Relaxed structures: Ta2NbAsP2

Films of Ta2NbAsP2 with (010) faces were cut to different thicknesses. Each has the bulk's composition, and bare surfaces. Indices refer to the conventional cell of the ordered crystal (Amm2). On the hexagonal axes of the simpler crystal in which P and As aren't told apart, (010) is of the type {10-10}. The in-plane lattice was held at the bulk's, and all atoms relaxed.

Ta2NbAsP2 (Amm2), relaxed in r2SCAN+D3(BJ)-ATM:
{"group": "Amm2", "cell": {"a": 3.351, "b": 10.039, "c": 5.791}, "sites": [["As", "2b", 0.5, 0, 0.0008], ["Nb", "2a", 0, 0, 0.6563], ["P", "4e", 0.5, 0.1672, 0.4995], ["Ta", "4d", 0, 0.1721, 0.172]]}

The (010) surface of Ta2NbAsP2 (Amm2), 5.0 Å film, relaxed in r2SCAN:
6
Lattice="3.3568 0 0 0 5.8127 0 0 0 16.4298" pbc="T T F"
P 1.678 5.795 6.239
Ta 0 1.674 6.854
As 1.678 3.113 8.215
Nb 0 5.2 8.215
Ta 0 1.674 9.576
P 1.678 5.795 10.191

The (010) surface of Ta2NbAsP2 (Amm2), 5.0 Å film, relaxed in PBEsol:
6
Lattice="3.357 0 0 0 5.7485 0 0 0 16.4298" pbc="T T F"
P 1.678 5.714 6.278
Ta 0 1.676 6.86
As 1.678 3.083 8.215
Nb 0 5.13 8.215
Ta 0 1.676 9.57
P 1.678 5.714 10.151

The (010) surface of Ta2NbAsP2 (Amm2), 5.0 Å film, relaxed in r2SCAN+D3(BJ)-ATM:
6
Lattice="3.3507 0 0 0 5.7911 0 0 0 16.4298" pbc="T T F"
P 1.675 5.768 6.241
Ta 0 1.673 6.853
As 1.675 3.104 8.215
Nb 0 5.177 8.215
Ta 0 1.673 9.577
P 1.675 5.768 10.189

The (010) surface of Ta2NbAsP2 (Amm2), 10.0 Å film, relaxed in r2SCAN+D3(BJ)-ATM:
12
Lattice="3.3507 0 0 0 5.7911 0 0 0 21.4111" pbc="T T F"
P 1.675 5.726 6.286
Ta 0 1.607 6.873
As 1.675 3.014 8.181
Nb 0 5.01 8.18
P 1.675 0.062 9.899
Ta 0 1.955 9.92
P 1.675 2.958 11.512
Ta 0 4.85 11.491
As 1.675 0.118 13.231
Nb 0 2.114 13.231
Ta 0 4.503 14.538
P 1.675 2.83 15.125

The (010) surface of Ta2NbAsP2 (Amm2), 14.9 Å film, relaxed in r2SCAN:
18
Lattice="3.3568 0 0 0 5.8127 0 0 0 26.3924" pbc="T T F"
P 1.678 5.736 6.249
Ta 0 1.59 6.834
Nb 0 5.004 8.136
As 1.678 2.995 8.154
P 1.678 0.037 9.861
Ta 0 1.941 9.894
P 1.678 2.954 11.509
Ta 0 4.854 11.464
As 1.678 0.045 13.196
Nb 0 2.045 13.196
P 1.678 2.954 14.884
Ta 0 4.854 14.928
P 1.678 0.037 16.532
Ta 0 1.941 16.499
As 1.678 2.995 18.238
Nb 0 5.004 18.256
Ta 0 1.59 19.559
P 1.678 5.736 20.144

The (010) surface of Ta2NbAsP2 (Amm2), 14.9 Å film, relaxed in PBEsol:
18
Lattice="3.357 0 0 0 5.7485 0 0 0 26.3924" pbc="T T F"
P 1.678 0.006 6.496
Ta 0 1.728 6.773
As 1.678 2.939 8.24
Nb 0 4.918 8.198
P 1.678 0.006 9.894
Ta 0 1.884 9.929
P 1.678 2.88 11.534
Ta 0 4.763 11.479
As 1.678 0.007 13.196
Nb 0 1.983 13.196
P 1.678 2.88 14.858
Ta 0 4.763 14.913
P 1.678 0.006 16.498
Ta 0 1.884 16.463
As 1.678 2.939 18.153
Nb 0 4.918 18.194
Ta 0 1.728 19.62
P 1.678 0.006 19.896

The (010) surface of Ta2NbAsP2 (Amm2), 14.9 Å film, relaxed in r2SCAN+D3(BJ)-ATM:
18
Lattice="3.3507 0 0 0 5.7911 0 0 0 26.3924" pbc="T T F"
P 1.675 5.715 6.273
Ta 0 1.595 6.843
As 1.675 2.984 8.176
Nb 0 4.983 8.154
P 1.675 0.034 9.873
Ta 0 1.932 9.906
P 1.675 2.942 11.516
Ta 0 4.835 11.471
As 1.675 0.044 13.196
Nb 0 2.035 13.196
P 1.675 2.942 14.877
Ta 0 4.835 14.921
P 1.675 0.034 16.52
Ta 0 1.932 16.486
As 1.675 2.984 18.217
Nb 0 4.983 18.239
Ta 0 1.595 19.55
P 1.675 5.715 20.119

The (010) surface of Ta2NbAsP2 (Amm2), 19.9 Å film, relaxed in r2SCAN:
24
Lattice="3.3568 0 0 0 5.8127 0 0 0 31.3737" pbc="T T F"
P 1.678 5.731 6.22
Ta 0 1.583 6.804
As 1.678 2.988 8.126
Nb 0 4.996 8.107
P 1.678 0.027 9.832
Ta 0 1.931 9.865
Ta 0 4.846 11.436
P 1.678 2.945 11.481
As 1.678 0.027 13.174
Nb 0 2.029 13.166
P 1.678 2.936 14.852
Ta 0 4.838 14.904
P 1.678 0.029 16.522
Ta 0 1.931 16.47
As 1.678 2.934 18.2
Nb 0 4.935 18.208
P 1.678 0.039 19.893
Ta 0 1.939 19.938
P 1.678 2.934 21.541
Ta 0 4.838 21.509
As 1.678 0.081 23.248
Nb 0 2.089 23.267
Ta 0 4.49 24.569
P 1.678 2.825 25.154

The (010) surface of Ta2NbAsP2 (Amm2), 19.9 Å film, relaxed in PBEsol:
24
Lattice="3.357 0 0 0 5.7485 0 0 0 31.3737" pbc="T T F"
P 1.678 0.007 6.496
Ta 0 1.73 6.773
As 1.678 2.94 8.241
Nb 0 4.919 8.196
P 1.678 0.006 9.893
Ta 0 1.884 9.928
P 1.678 2.879 11.535
Ta 0 4.763 11.478
As 1.678 0.002 13.198
Nb 0 1.979 13.195
P 1.678 2.875 14.86
Ta 0 4.758 14.91
P 1.678 0 16.514
Ta 0 1.884 16.463
As 1.678 2.877 18.176
Nb 0 4.853 18.179
P 1.678 0.005 19.839
Ta 0 1.889 19.895
Ta 0 4.758 21.445
P 1.678 2.88 21.481
As 1.678 0.066 23.133
Nb 0 2.045 23.178
Ta 0 4.604 24.601
P 1.678 2.881 24.878

The (010) surface of Ta2NbAsP2 (Amm2), 19.9 Å film, relaxed in r2SCAN+D3(BJ)-ATM:
24
Lattice="3.3507 0 0 0 5.7911 0 0 0 31.3737" pbc="T T F"
P 1.675 5.71 6.254
Ta 0 1.589 6.823
Nb 0 4.976 8.134
As 1.675 2.976 8.157
P 1.675 0.025 9.854
Ta 0 1.923 9.887
P 1.675 2.933 11.497
Ta 0 4.826 11.453
As 1.675 0.027 13.183
Nb 0 2.02 13.176
P 1.675 2.924 14.855
Ta 0 4.819 14.906
P 1.675 0.028 16.519
Ta 0 1.923 16.468
As 1.675 2.922 18.191
Nb 0 4.916 18.198
P 1.675 0.037 19.877
Ta 0 1.931 19.921
P 1.675 2.921 21.52
Ta 0 4.819 21.487
As 1.675 0.08 23.216
Nb 0 2.08 23.24
Ta 0 4.484 24.551
P 1.675 2.814 25.12
